Crystal record: TiTaRuAl3 (Amm2)

This crystal was built from TiTaPtAl3 (Amm2; itself made from TiAl2 by substitution) by replacing Pt by Ru.

Method
Structure relaxed by r2SCAN in a DFT program. Relaxed separately: the hybrid HSE06.

Computing times, on virtual CPUs of a shared AMD EPYC server
Method | k-points | One run
r2SCAN | 9×10×10 | 89 s on 1 CPU
r2SCAN+D3(BJ)-ATM | 9×10×10 | 62 s on 1 CPU
HSEsol | 7×8×8 | 80 s on 4 CPUs
HSE06 | 7×8×8 | 2.4 min on 4 CPUs
One run is the wall time to compute the 6-atom cell from scratch, at fixed geometry with those k-points, plus any analysis of its bands, orbitals and charges, which differs between methods.

The plasma energy is the unscreened one, from the bands' slopes on the Fermi surface, which was sampled on a fine grid of its own, and not on the k-mesh. It is not the plasmon's energy, which is shifted by transitions between bands. Among metals that have been measured, Drude fits to optical data mostly come within 10% of such values for simple and noble metals. They are up to about 40% lower for transition metals and their compounds, and lower still for strongly correlated ones. The mean over directions is a root mean square. Spin-orbit coupling can matter with Ta: in tests on metals with 5d elements, it lowered the plasma energy by 5% typically and 17% at most. The product ρλ of resistivity and mean free path follows from the Fermi surface alone, which was sampled on a fine grid of its own, and not on the k-mesh. It assumes one mean free path λ for all electrons, and gives neither ρ nor λ by itself. The smaller it is, the less resistivity a thin film's or wire's surfaces add. As a guide to real films it is rough: among metals that have been measured, fits to resistivity against thickness match it for some, and are larger for most, at times tenfold. The mean over directions is a harmonic one. Spin-orbit coupling can matter with Ta: in tests on W and Pt, it raised ρλ by 10 to 25%. HSE06 tends to make a metal's bands too wide and its moments too large, so a GGA is often nearer to measurement.

Properties
Method | Formation energy (eV/atom) | Volume per atom (Å³) | Drude plasma energy (mean over directions), in eV | Resistivity times mean free path, ρλ (mean over directions), in 10⁻¹⁶ Ω m²
r2SCAN | −0.407 | 15.33 | 4.36 | 12.1
HSE06 | −0.433 | 15.25 | n/a | n/a

It has no band gap in r2SCAN, and the states at the Fermi level are mainly Ru d, Ti d and Ta d. It has none in HSEsol or HSE06 either.

Stability
At 0 K, PBEsol in a DFT program finds no imaginary vibration at the zone centre, though the machine-learned potential MACE-MPA-0 finds it unstable, with imaginary vibration in a supercell of 48 atoms (down to 67i cm⁻¹).

Structure
The crystal is orthorhombic (Amm2). Its primitive cell in fractional coordinates:
a, b, c = 4.04, 6.152, 6.152 Å; α, β, γ = 36.98°, 90°, 90°
Al 0.5 0.0005 0.0005
Al 0.5 0.3365 0.3365
Al 0.5 0.6623 0.6623
Ti 0 0.1595 0.1595
Ta 0 0.837 0.837
Ru 0 0.5042 0.5042